NbMo3N4 (P3m1)

The starting structure is that of MoN (P6_3/mmc), with 1/4 of the Mo replaced by Nb in one ordered arrangement.

Structure relaxed by r2SCAN in our DFT code. Relaxed separately: PBEsol (our DFT code), the machine-learned potential PET-MAD-S 1.6 and the hybrid HSE06 (our DFT code).

Computing times, on virtual CPUs of a shared AMD EPYC server
Method | k-points | One run
r2SCAN (our DFT code) | 14×14×2 | 1.9 min on 1 CPU
r2SCAN (VASP) | 14×14×2 | not given
PBEsol (our DFT code) | 14×14×2 | 63 s on 1 CPU
OFR2 (VASP) | 14×14×2 | not given
LAK (VASP) | 14×14×2 | not given
HSE06 (our DFT code) | 13×13×2 | 49 s on 12 CPUs
PET-MAD-S 1.6 | n/a | under 1 s on 1 CPU
One run is the wall time to compute the 16-atom cell from scratch, at fixed geometry with those k-points, plus any analysis of its bands, orbitals and charges, which differs between methods.

HSE06 tends to make a metal's bands too wide and its moments too large, so a GGA is often nearer to measurement. The density of states is a broadened average over interpolated bands, and can be 20% or more from the value at the Fermi level itself. The k-mesh alone can make changes of about 3% in the density of states, so its trend here is hardly resolved.

Trigonal, P3m1 (No. 156), with a = 2.867 Å, c = 22.906 Å
N 1b (1/3, 2/3, 0.1902), 1c (2/3, 1/3, 0.3178), 1c (2/3, 1/3, 0.4363), 1b (1/3, 2/3, 0.0647), 1b (1/3, 2/3, 0.6837), 1c (2/3, 1/3, 0.8124), 1c (2/3, 1/3, 0.9307), 1b (1/3, 2/3, 0.5649)
Nb 1a (0, 0, 0.1269), 1a (0, 0, 0.9992)
Mo 1a (0, 0, 0.3765), 1a (0, 0, 0.2519), 1a (0, 0, 0.6243), 1a (0, 0, 0.8720), 1a (0, 0, 0.7482), 1a (0, 0, 0.5004)

Property | Method and value
Formation energy (eV/atom) | r2SCAN gives −0.676, PBEsol gives −0.755, PET-MAD-S 1.6 gives −0.690, HSE06 gives −0.573
Bulk modulus (GPa) | PBEsol gives 368, PET-MAD-S 1.6 gives 262
Density of states within 0.4 eV of E_F (states/eV per atom) | r2SCAN gives 0.35, PBEsol gives 0.36, HSE06 gives 0.28
Shear modulus (GPa) | PBEsol gives 230, PET-MAD-S 1.6 gives 164

At 0 K, PBEsol finds no imaginary vibration at the zone centre, though PET-MAD-S 1.6 finds it unstable, with imaginary vibration in a supercell of 64 atoms (down to 163i cm⁻¹).